ZrMn2Fe4Al6 (Immm)

The starting structure is that of ZrFe6Al6 (Immm), with the Fe on one of its sites replaced by Mn.

VASP relaxed the atoms and the lattice in PBE, with PBE PAW potentials (Al, Mn_pv, Fe_pv, Zr_sv), a 520 eV cutoff, Gaussian smearing of 0.1 eV and 6×6×6 k-points along the computed cell's own vectors. The spins are collinear and spin–orbit coupling is left out, so no moment has an orbital part. An atom's moment is the part within a sphere round it, so the atoms' moments needn't add up to the cell's. In a test, such moments on V to Ni lay typically 0.2 to 0.4 μB from measured ordered moments. In a test, a search of spin orders like the one below ended with antiparallel spins for three in four known antiferromagnets, and with parallel ones for seven in eight ferromagnets.

Computing times, on virtual CPUs of a shared server
Method | k-points | Work | Runs | Total CPU time
PBE (VASP) | 6×6×6 | 1 cell of 13 atoms, relaxed | 6 | 12 h
A total includes any relaxation, mostly from another method's geometry, and further runs for band edges, spin states, other properties or references, whose cells and meshes can differ.

The PBE formation energy is against the pure elements, each relaxed by the same method, and has no fitted corrections. In a test on known compounds, such values lay typically 0.05 eV per atom from measured enthalpies, and over 0.18 in one case of ten. It doesn't show whether the crystal is stable against other compounds.

The crystal is orthorhombic (Immm). Its 13-atom cell in extended XYZ format, in Å:
13
Lattice="-2.4758 4.2135 4.331 2.4758 -4.2135 4.331 2.4758 4.2135 -4.331" pbc="T T T"
Al 0 0 5.682
Al 0 0 2.98
Al 0 2.82 0
Al 0 5.607 0
Al 2.476 0 1.66
Al 0 4.213 2.671
Mn 0 2.247 4.331
Mn 2.476 1.966 0
Fe 1.238 2.107 2.166
Fe -1.238 2.107 2.166
Fe 1.238 -2.107 2.166
Fe 1.238 2.107 -2.166
Zr 0 0 0

Spin moments in μB, in the same order of atoms:
PBE: −0.04 −0.04 −0.03 −0.03 −0.04 −0.04 2.36 2.36 1.70 1.70 1.70 1.70 −0.21

Net spin moment of the 13-atom cell: PBE gives 10.79 μB
Formation energy: PBE gives −0.364 eV/atom
Volume: PBE gives 13.90 Å³ per atom

In PBE the state given has parallel spins, and no gap or one of under 0.1 eV. Its spins started with sizes of 4 μB on Mn and 3 μB on Fe. The crystal was first relaxed from a start with parallel spins, and two other patterns of signs were then tried at that geometry. The first state is the one given. The nearest other had antiparallel spins that cancel, and lay 33 meV per atom of Fe or Mn above it. An order that wasn't tried may lie lower. The relaxation kept the symmetry of the atoms and their starting spins. Any distortions of under 0.02 Å were then averaged out.